Computed properties of Mn4Fe2PbSn (P-4m2)

This crystal was derived from Mn4Fe2GeSi (P-4m2) by replacing Ge by Pb, then replacing Si by Sn.

PBEsol: plane-wave DFT (VASP), gave the structure
SevenNet-l3i5: machine-learned potential, relaxed for itself
r2SCAN: meta-GGA DFT (VASP), at the PBEsol geometry
OFR2: meta-GGA DFT (VASP), at the PBEsol geometry

Computing times, on virtual CPUs of a shared AMD EPYC server
Method | k-points | One run
PBEsol (VASP) | 9×9×6 | not given
r2SCAN (VASP) | 9×9×6 | not given
OFR2 (VASP) | 9×9×6 | not given
SevenNet-l3i5 | n/a | under 1 s on 1 CPU
PBEsol+DMFT (w2dynamics) | 12×12×6 | 9.9 min on 16 CPUs
One run is the wall time to compute the 8-atom cell from scratch, at fixed geometry with those k-points, plus any analysis of its bands, orbitals and charges, which differs between methods. DMFT's k-points and times are for primitive cells, which can have fewer atoms, and one run covers its bands and all the iterations of its loop.

The formation energy's elemental references include antiferromagnetic fcc Mn. OFR2 is an orbital-free form of r2SCAN, made for metals, which takes the density's Laplacian in place of the kinetic energy density. The density of states is a broadened average over interpolated bands, and can be 20% or more from the value at the Fermi level itself. Bulk Mn4Fe2PbSn was computed with parallel spins. At its relaxed geometry under PBEsol, one antiparallel start ends about 110 meV per magnetic atom lower, so the moment, gap and stability given are not the ground state's.

The crystal is tetragonal (P-4m2). Its primitive cell in POSCAR format:
Mn4Fe2PbSn
1.0
0 3.9477 0
-3.9477 0 0
0 0 7.0836
Sn Mn Fe Pb
1 4 2 1
Direct
0 0 0.5
0 0 0
0.5 0.5 0.5
0.5 0 0.2585
0 0.5 0.7415
0.5 0 0.7405
0 0.5 0.2595
0.5 0.5 0

At 0 K, SevenNet-l3i5 finds no imaginary vibration in a supercell of 32 atoms. In PBEsol it is unstable against its elements.

Formation energy (eV/atom): PBEsol gives 0.328, SevenNet-l3i5 gives 0.297
Spin moment per atom (μB): PBEsol gives 1.71, r2SCAN gives 2.26, OFR2 gives 1.95
Volume per atom (Å³): PBEsol gives 13.80, SevenNet-l3i5 gives 14.96
Bulk modulus (GPa): SevenNet-l3i5 gives 105
Density of states at E_F (states/eV per atom): PBEsol gives 1.23, r2SCAN gives 0.63, OFR2 gives 0.89

It has no band gap in PBEsol, and the states at the Fermi level are mainly Mn d and Fe d. In GPAW, PBEsol gives a density of states at E_F of 1.33 states/eV per atom. Dynamical mean-field theory (PBEsol+DMFT in w2dynamics; U = 6.6 eV and J = 0.82 eV on Fe d; U = 6 eV and J = 0.76 eV on Mn d) describes the paramagnet at 600 K. Such results depend on U and J. The paramagnet is a bad metal, in which d electrons of Mn scatter too strongly to form quasiparticles, so it has no mass enhancement. It has unscreened d moments of up to 3.2 μB.